Relaxed structures: Li4Au2GaPb

In Li4Au2GaPb, one Pb atom in 4 was replaced by In or Sn. All runs used one cell of 32 atoms, in which the atoms and the lattice relaxed.

In substituting for Pb in Li4Au2GaPb (R3m), 1 in 4, relaxed in PBE (VASP):
{"group": "R3m", "cell": {"a": 9.08, "c": 22.699}, "sites": [["Au", "3a", 0, 0, 0.3872], ["Au", "3a", 0, 0, 0.8721], ["Au", "9b", 0.1668, 0.3337, 0.2016], ["Au", "9b", 0.1707, 0.3413, 0.7182], ["Ga", "3a", 0, 0, 0.5021], ["Ga", "9b", 0.0005, 0.5003, 0.5009], ["In", "3a", 0, 0, 0.9993], ["Li", "3a", 0, 0, 0.1273], ["Li", "3a", 0, 0, 0.2476], ["Li", "3a", 0, 0, 0.6181], ["Li", "3a", 0, 0, 0.7511], ["Li", "9b", 0.0001, 0.5, 0.7502], ["Li", "9b", 0.0001, 0.5001, 0.2484], ["Li", "9b", 0.0021, 0.5011, 0.1289], ["Li", "9b", 0.0031, 0.5015, 0.6178], ["Pb", "9b", 0.1668, 0.3335, 0.3324]]}

Sn substituting for Pb in Li4Au2GaPb (R3m), 1 in 4, relaxed in PBE (VASP):
{"group": "R3m", "cell": {"a": 9.095, "c": 22.616}, "sites": [["Au", "3a", 0, 0, 0.3869], ["Au", "3a", 0, 0, 0.8719], ["Au", "9b", 0.1667, 0.3334, 0.2016], ["Au", "9b", 0.1712, 0.3423, 0.7176], ["Ga", "3a", 0, 0, 0.502], ["Ga", "9b", 0.0011, 0.5006, 0.5007], ["Li", "3a", 0, 0, 0.1274], ["Li", "3a", 0, 0, 0.2481], ["Li", "3a", 0, 0, 0.618], ["Li", "3a", 0, 0, 0.751], ["Li", "9b", 0.0008, 0.5004, 0.7498], ["Li", "9b", 0.002, 0.501, 0.129], ["Li", "9b", 0.0037, 0.5019, 0.6183], ["Li", "9b", 0.1672, 0.3343, 0.5823], ["Pb", "9b", 0.1668, 0.3337, 0.3325], ["Sn", "3a", 0, 0, 0.9991]]}
